Crystal record: Mg4PtCu (I422)

The starting structure is a calculated one from the Alexandria database (agm005931994).

We optimised the atoms and lattice with plane-wave r2SCAN in our DFT code, keeping the symmetry. For comparison we relaxed it with PBEsol (our DFT code).

Computing times, on virtual CPUs of a shared AMD EPYC server
Method | k-points | One run
r2SCAN (our DFT code) | 9×9×9 | 58 s on 1 CPU
PBEsol (our DFT code) | 9×9×9 | 40 s on 1 CPU
r2SCAN+SOC (our DFT code) | 9×9×9 | 2.7 min on 2 CPUs
TM (VASP) | 9×9×9 | not given
HSE06 (our DFT code) | 7×7×7 | 74 s on 4 CPUs
One run is the wall time to compute the 6-atom cell from scratch, at fixed geometry with those k-points, plus any analysis of its bands, orbitals and charges, which differs between methods.

The plasma energy is the unscreened one, from the bands' slopes on the Fermi surface, which was sampled on a fine grid of its own, and not on the k-mesh. It is not the plasmon's energy, which is shifted by transitions between bands. Among metals that have been measured, Drude fits to optical data mostly come within 10% of such values for simple and noble metals. They are up to about 40% lower for transition metals and their compounds, and lower still for strongly correlated ones. The mean over directions is a root mean square. Spin-orbit coupling can matter with Pt: in tests on metals with 5d elements, it lowered the plasma energy by 5% typically and 17% at most. The resistivity is only the part that phonons cause in a perfect, ordered crystal, by the Boltzmann equation with harmonic phonons and no thermal expansion. In tests, half of 74 compounds measured 1.1 to 2 times r2SCAN's value, or 1.2 to 2.1 times PBEsol's, in part from their defects. A quarter measured more, carbides often several times as much, and a few about a third less than was computed. Spin-orbit coupling is left out, and can matter with Pt: in tests with Ta, W, Re, Ir and Pt, leaving it out put the resistivity 4 to 36% low. The mean over directions is the inverse of the mean conductivity, and is near a polycrystal's value.

Formation energy (eV/atom): r2SCAN gives −0.425, PBEsol gives −0.394
Volume per atom (Å³): r2SCAN gives 18.15, PBEsol gives 18.04
Resistivity from phonons at 300 K (mean over directions), in μΩ cm: r2SCAN gives 7.68, PBEsol gives 7.12
Drude plasma energy (mean over directions), in eV: r2SCAN gives 6.15, PBEsol gives 6.03

It has no band gap in r2SCAN. It has none in HSE06 either. The force field EAM has no result, as it relaxes the crystal to another structure.

At 0 K, r2SCAN finds no imaginary vibration in a supercell of 48 atoms.

The crystal is tetragonal (I422). Its primitive cell in extended XYZ format, in Å:
6
Lattice="-3.2022 3.2022 2.6548 3.2022 -3.2022 2.6548 3.2022 3.2022 -2.6548" pbc="T T T"
Mg 2.103 -1.099 1.327
Mg 1.099 2.103 1.327
Mg 4.301 1.099 1.327
Mg -1.099 4.301 1.327
Cu 0 0 2.655
Pt 0 0 0